Hexagonal LaScZn4 from first principles

The starting structure is a calculated one from the Alexandria database (agm005782181).

Method
The geometry is from r2SCAN (500 eV cutoff) under symmetry constraints. Values from the hybrid HSE06 follow a separate relaxation.

Computing times, on virtual CPUs of a shared Intel Xeon server
Method | k-points | One run
r2SCAN | 10×10×5 | 46 s on 1 CPU
r2SCAN+SOC | 10×10×5 | 2.9 min on 1 CPU
HSE06 | 8×8×4 | 81 s on 4 CPUs
HSE12+SOC | 8×8×4 | 5.2 min on 16 CPUs
One run is the wall time to compute the 6-atom cell from scratch, at fixed geometry with those k-points, plus any analysis of its bands, orbitals and charges, which differs between methods.

The plasma energy is the unscreened one, from the bands' slopes on the Fermi surface, which was sampled on a fine grid of its own, and not on the k-mesh. It is not the plasmon's energy, which is shifted by transitions between bands. Among metals that have been measured, Drude fits to optical data mostly come within 10% of such values for simple and noble metals. They are up to about 40% lower for transition metals and their compounds, and lower still for strongly correlated ones. The mean over directions is a root mean square. The resistivity is only the part that phonons cause in a perfect, ordered crystal, by the Boltzmann equation with harmonic phonons and no thermal expansion. In tests, half of 74 compounds measured 1.1 to 2 times r2SCAN's value, or 1.2 to 2.1 times PBEsol's, in part from their defects. A quarter measured more, carbides often several times as much, and a few about a third less than was computed. With a mean free path under about 3 nm a real metal's resistivity begins to saturate. That is left out, and may be why PBEsol puts titanium's and vanadium's about 25% high. Vanadium's is 60% high in r2SCAN, which makes its coupling too strong. The mean over directions is the inverse of the mean conductivity, and is near a polycrystal's value. HSE06 tends to make a metal's bands too wide and its moments too large, so a GGA is often nearer to measurement.

Properties
Property | r2SCAN | HSE06
Formation energy (eV/atom) | −0.421 | −0.389
Volume per atom (Å³) | 20.15 | 20.76
Resistivity from phonons at 300 K (mean over directions), in μΩ cm | 50.1 | n/a
Drude plasma energy (mean over directions), in eV | 3.65 | n/a

It has no band gap in r2SCAN, and the states at the Fermi level are mainly La d, Sc d and Zn p. It has none in HSE06 or HSE12+SOC either. PBEsol in a DFT program disagrees on the resistivity from phonons at 300 K (mean over directions), giving 66.9 μΩ cm.

Stability
At 0 K, r2SCAN finds no imaginary vibration in a supercell of 192 atoms.

Structure
The crystal is hexagonal, P6/mmm (No. 191), with a = 4.381 Å, c = 7.273 Å. Its sites are Sc 1b (0, 0, 1/2); Zn 4h (1/3, 2/3, 0.303); La 1a (0, 0, 0).